FePb2TaO6 (C2/m)

FePb2TaO6 was modelled from LaPb2TaO6 (C2/m; itself made from Ba2LaNbO6 by substitution) by replacing La by Fe.

How was it computed?
The geometry is from r2SCAN (VASP, 520 eV cutoff) under symmetry constraints. Single-point runs followed with mBJ (VASP). Values from PBEsol (VASP) follow a separate relaxation.

Computing times, on virtual CPUs of a shared server
Method | k-points | One run
r2SCAN (VASP) | 6×6×5 | not given
r2SCAN (GPAW) | 6×6×5 | 7.1 min on 8 CPUs
PBEsol (VASP) | 6×6×5 | not given
mBJ (VASP) | 6×6×5 | not given
One run is the wall time to compute the 10-atom cell from scratch, at fixed geometry with those k-points, plus any analysis of its bands, orbitals and charges, which differs between methods.

Spin-orbit coupling is left out of the properties listed below, though the crystal holds Pb. The spins were started parallel, and another order may lie lower.

What does the calculation predict?
Property | r2SCAN | mBJ | PBEsol
Band gap (eV) | 1.25 | 1.67 | 0.16
Formation energy (eV/atom) | −2.045 | n/a | −1.820
Spin moment per atom (μB) | 0.50 | 0.50 | 0.50
Volume per atom (Å³) | 12.79 | n/a | 12.65
Harmonic-mean hole mass (m_e) | n/a | 0.58 | n/a

In r2SCAN the valence edge is mainly O p and Fe d; the conduction edge is mainly Fe d.

What has been measured?
A sample of this composition has been made, with a cell that fits R3m (Ivanov et al., 2001).

What is known of its stability?
At 0 K, the machine-learned potential PET-OMat-S finds it unstable, with imaginary vibration at the zone centre (down to 34i cm⁻¹).

Where are the atoms?
data_FePb2TaO6
_symmetry_space_group_name_H-M 'C2/m'
_symmetry_Int_Tables_number 12
_cell_length_a 9.778
_cell_length_b 5.655
_cell_length_c 5.684
_cell_angle_alpha 90
_cell_angle_beta 125.54
_cell_angle_gamma 90
loop_
_atom_site_label
_atom_site_fract_x
_atom_site_fract_y
_atom_site_fract_z
O1 0.2521 0 0.7039
O2 0.4734 0.2482 0.2205
Fe1 0 0 0.5
Ta1 0 0.5 0
Pb1 0.2499 0 0.2437